TiNbCu2 (P4mm)

This crystal was built from TiMoCu2 (P4mm; itself made from TiCu by substitution) by replacing Mo by Nb.

VASP relaxed the cell in r2SCAN, with PBE PAW potentials (Ti_sv, Cu, Nb_sv), a 500 eV cutoff, Gaussian smearing of 0.1 eV. That geometry also served for optB88-vdW (VASP). A copy was also relaxed with PBEsol (GPAW) and the machine-learned potential SevenNet-0.

Computing times, on virtual CPUs of a shared AMD EPYC server
Method | k-points | One run
r2SCAN (VASP) | 11×11×7 | not given
PBEsol (GPAW) | 11×11×7 | 86 s on 2 CPUs
optB88-vdW (VASP) | 11×11×7 | not given
SevenNet-0 | n/a | under 1 s on 1 CPU
One run is the wall time to compute the 4-atom cell from scratch, at fixed geometry with those k-points, plus any analysis of its bands, orbitals and charges, which differs between methods.

The Fermi velocity is from interpolated bands, which at times puts it 10 to 20% too low. The density of states is a broadened average over interpolated bands, and can be 20% or more from the value at the Fermi level itself.

data_TiNbCu2
_symmetry_space_group_name_H-M 'P4mm'
_symmetry_Int_Tables_number 99
_cell_length_a 3.124
_cell_length_b 3.124
_cell_length_c 5.975
_cell_angle_alpha 90
_cell_angle_beta 90
_cell_angle_gamma 90
loop_
_atom_site_label
_atom_site_fract_x
_atom_site_fract_y
_atom_site_fract_z
Ti1 0 0 0.3451
Cu1 0 0 0.9008
Cu2 0.5 0.5 0.1085
Nb1 0.5 0.5 0.6455

At 0 K, SevenNet-0 finds no imaginary vibration in a supercell of 16 atoms.

Formation energy (eV/atom): r2SCAN gives −0.014, PBEsol gives −0.013, SevenNet-0 gives −0.068
Volume per atom (Å³): r2SCAN gives 14.58, PBEsol gives 14.32, SevenNet-0 gives 14.70
Bulk modulus (GPa): SevenNet-0 gives 164
Density of states at E_F (states/eV per atom): r2SCAN gives 0.46, PBEsol gives 0.54, optB88-vdW gives 0.59
Mean Fermi velocity (10⁵ m/s): r2SCAN gives 3.8, PBEsol gives 3.5, optB88-vdW gives 3.4

It has no band gap in r2SCAN, and the states at the Fermi level are mainly Nb d and Ti d.